Relaxed structures: NbWO4

In NbWO4, every Nb atom was replaced by Ti, Mo or Ta. Each began in the structure of NbWO4, and the atoms and the lattice relaxed within its symmetry.

TiWO4 (Cmmm), held on the lattice of NbWO4, relaxed in PBE:
{"group": "Cmmm", "cell": {"a": 7.033, "b": 7.097, "c": 2.795}, "sites": [["O", "4g", 0.2113, 0.5, 0], ["O", "4j", 0, 0.2075, 0.5], ["Ti", "2c", 0, 0.5, 0.5], ["W", "2a", 0, 0, 0]]}
